Relaxed structures: MgSiP2

In MgSiP2, one P atom in 32 was replaced by Cl, Br or Sb. All runs used one cell of 64 atoms, in which the atoms and the lattice relaxed.

Sb substituting for P in MgSiP2 (I-42d), 1 in 32, relaxed in r2SCAN:
{"group": "C2", "cell": {"a": 23.435, "b": 11.474, "c": 11.498, "beta": 119.17}, "sites": [["Mg", "4c", 0.0621, 0.5632, 0.4379], ["Mg", "4c", 0.0627, 0.0617, 0.9375], ["Mg", "4c", 0.0635, 0.5615, 0.9408], ["Mg", "4c", 0.0724, 0.0769, 0.4359], ["Mg", "4c", 0.1867, 0.8119, 0.5631], ["Mg", "4c", 0.1878, 0.3115, 0.0632], ["Mg", "4c", 0.189, 0.3143, 0.5627], ["Mg", "4c", 0.1905, 0.8104, 0.0686], ["P", "2a", 0, 0.4168, 0], ["P", "2a", 0, 0.9156, 0], ["P", "2b", 0, 0.4152, 0.5], ["P", "4c", 0.0002, 0.7057, 0.7545], ["P", "4c", 0.0004, 0.2103, 0.7523], ["P", "4c", 0.1245, 0.1875, 0.1459], ["P", "4c", 0.1248, 0.4375, 0.3537], ["P", "4c", 0.1249, 0.4365, 0.8548], ["P", "4c", 0.1258, 0.6851, 0.6503], ["P", "4c", 0.1261, 0.6867, 0.1481], ["P", "4c", 0.1268, 0.9355, 0.3521], ["P", "4c", 0.1283, 0.1908, 0.6524], ["P", "4c", 0.1287, 0.9362, 0.8633], ["P", "4c", 0.2494, 0.459, 0.7491], ["P", "4c", 0.2497, 0.1654, 0.4985], ["P", "4c", 0.2499, 0.6643, 0.9991], ["P", "4c", 0.2499, 0.9583, 0.7494], ["Sb", "2b", 0, 0.9297, 0.5], ["Si", "4c", 0.0622, 0.3138, 0.1865], ["Si", "4c", 0.0626, 0.8116, 0.1861], ["Si", "4c", 0.0628, 0.3127, 0.688], ["Si", "4c", 0.0672, 0.8075, 0.7029], ["Si", "4c", 0.1876, 0.5599, 0.8136], ["Si", "4c", 0.1879, 0.0624, 0.3106], ["Si", "4c", 0.1879, 0.562, 0.314], ["Si", "4c", 0.1883, 0.0613, 0.8145]]}

Sb substituting for P in MgSiP2 (I-42d), 1 in 32, relaxed in PBEsol:
{"group": "C2", "cell": {"a": 23.232, "b": 11.499, "c": 11.525, "beta": 119.53}, "sites": [["Mg", "4c", 0.0618, 0.5632, 0.4377], ["Mg", "4c", 0.0628, 0.0614, 0.9374], ["Mg", "4c", 0.0636, 0.5618, 0.941], ["Mg", "4c", 0.0744, 0.0776, 0.4374], ["Mg", "4c", 0.1865, 0.8115, 0.5633], ["Mg", "4c", 0.1878, 0.3114, 0.0633], ["Mg", "4c", 0.1893, 0.3148, 0.5625], ["Mg", "4c", 0.1913, 0.8101, 0.0698], ["P", "2a", 0, 0.4169, 0], ["P", "2a", 0, 0.9157, 0], ["P", "2b", 0, 0.4147, 0.5], ["P", "4c", 0.0001, 0.7059, 0.7543], ["P", "4c", 0.0003, 0.2096, 0.7519], ["P", "4c", 0.1243, 0.1875, 0.1457], ["P", "4c", 0.1245, 0.4376, 0.3536], ["P", "4c", 0.1246, 0.4363, 0.8548], ["P", "4c", 0.1253, 0.6852, 0.6499], ["P", "4c", 0.1264, 0.6867, 0.1483], ["P", "4c", 0.1273, 0.9348, 0.3522], ["P", "4c", 0.1292, 0.1914, 0.6537], ["P", "4c", 0.1292, 0.9357, 0.8641], ["P", "4c", 0.2491, 0.4594, 0.7489], ["P", "4c", 0.2496, 0.1653, 0.4983], ["P", "4c", 0.2498, 0.664, 0.9987], ["P", "4c", 0.25, 0.9581, 0.7492], ["Sb", "2b", 0, 0.9318, 0.5], ["Si", "4c", 0.0621, 0.3137, 0.1865], ["Si", "4c", 0.0627, 0.8116, 0.186], ["Si", "4c", 0.0628, 0.3123, 0.688], ["Si", "4c", 0.0668, 0.8084, 0.7026], ["Si", "4c", 0.1872, 0.56, 0.8132], ["Si", "4c", 0.1879, 0.0625, 0.3103], ["Si", "4c", 0.1879, 0.5618, 0.3142], ["Si", "4c", 0.1885, 0.061, 0.8149]]}

Sb substituting for P in MgSiP2 (I-42d), 1 in 32, relaxed in r2SCAN+SOC:
{"group": "C2", "cell": {"a": 23.439, "b": 11.474, "c": 11.497, "beta": 119.17}, "sites": [["Mg", "4c", 0.062, 0.5633, 0.4379], ["Mg", "4c", 0.0628, 0.0617, 0.9378], ["Mg", "4c", 0.0634, 0.5615, 0.9407], ["Mg", "4c", 0.0723, 0.0768, 0.4358], ["Mg", "4c", 0.1867, 0.8119, 0.5632], ["Mg", "4c", 0.1878, 0.3116, 0.0632], ["Mg", "4c", 0.189, 0.3144, 0.5626], ["Mg", "4c", 0.1904, 0.8103, 0.0686], ["P", "2a", 0, 0.4167, 0], ["P", "2a", 0, 0.9156, 0], ["P", "2b", 0, 0.4151, 0.5], ["P", "4c", 0.0002, 0.7057, 0.7544], ["P", "4c", 0.0005, 0.2102, 0.7524], ["P", "4c", 0.1246, 0.1876, 0.1461], ["P", "4c", 0.1247, 0.4376, 0.3537], ["P", "4c", 0.1248, 0.4365, 0.8548], ["P", "4c", 0.1259, 0.685, 0.6503], ["P", "4c", 0.126, 0.6867, 0.148], ["P", "4c", 0.1268, 0.9355, 0.3522], ["P", "4c", 0.1283, 0.1908, 0.6523], ["P", "4c", 0.1288, 0.9362, 0.8632], ["P", "4c", 0.2494, 0.459, 0.7492], ["P", "4c", 0.2497, 0.1654, 0.4986], ["P", "4c", 0.2499, 0.6643, 0.9992], ["P", "4c", 0.25, 0.9583, 0.7494], ["Sb", "2b", 0, 0.9296, 0.5], ["Si", "4c", 0.0622, 0.3138, 0.1866], ["Si", "4c", 0.0626, 0.8117, 0.1861], ["Si", "4c", 0.0628, 0.3126, 0.688], ["Si", "4c", 0.0672, 0.8075, 0.7029], ["Si", "4c", 0.1877, 0.5599, 0.8137], ["Si", "4c", 0.1878, 0.562, 0.314], ["Si", "4c", 0.1879, 0.0624, 0.3107], ["Si", "4c", 0.1884, 0.0614, 0.8144]]}
